Relaxed structures: TmMn2Ge2

Biaxial strain was applied to TmMn2Ge2 in the (110) plane. Positive strain is tensile. The atoms and the rest of the lattice relaxed, so that the only stress is the imposed one.

TmMn2Ge2 (I4/mmm), spin-polarized, relaxed in PBEsol:
{"group": "I4/mmm", "cell": {"a": 3.881, "c": 10.685}, "sites": [["Ge", "4e", 0, 0, 0.3807], ["Mn", "4d", 0, 0.5, 0.25], ["Tm", "2a", 0, 0, 0]]}

TmMn2Ge2 (I4/mmm), -3% biaxial strain in the (110) plane, spin-polarized, relaxed in PBEsol:
{"group": "Fmmm", "cell": {"a": 5.324, "b": 5.585, "c": 10.364}, "sites": [["Ge", "8i", 0, 0, 0.381], ["Mn", "8f", 0.25, 0.25, 0.25], ["Tm", "4a", 0, 0, 0]]}

TmMn2Ge2 (I4/mmm), -1.5% biaxial strain in the (110) plane, spin-polarized, relaxed in PBEsol:
{"group": "Fmmm", "cell": {"a": 5.407, "b": 5.534, "c": 10.525}, "sites": [["Ge", "8i", 0, 0, 0.3809], ["Mn", "8f", 0.25, 0.25, 0.25], ["Tm", "4a", 0, 0, 0]]}

TmMn2Ge2 (I4/mmm), +1.5% biaxial strain in the (110) plane, spin-polarized, relaxed in PBEsol:
{"group": "Fmmm", "cell": {"a": 5.449, "b": 5.571, "c": 10.845}, "sites": [["Ge", "8i", 0, 0, 0.3802], ["Mn", "8f", 0.25, 0.25, 0.25], ["Tm", "4a", 0, 0, 0]]}

TmMn2Ge2 (I4/mmm), +3% biaxial strain in the (110) plane, spin-polarized, relaxed in PBEsol:
{"group": "Fmmm", "cell": {"a": 5.414, "b": 5.654, "c": 11.006}, "sites": [["Ge", "8i", 0, 0, 0.3792], ["Mn", "8f", 0.25, 0.25, 0.25], ["Tm", "4a", 0, 0, 0]]}

TmMn2Ge2 (I4/mmm), +3% biaxial strain in the (110) plane, other dimensions held, spin-polarized, relaxed in PBEsol:
{"group": "Fmmm", "cell": {"a": 5.489, "b": 5.654, "c": 11.006}, "sites": [["Ge", "8i", 0, 0, 0.3789], ["Mn", "8f", 0.25, 0.25, 0.25], ["Tm", "4a", 0, 0, 0]]}
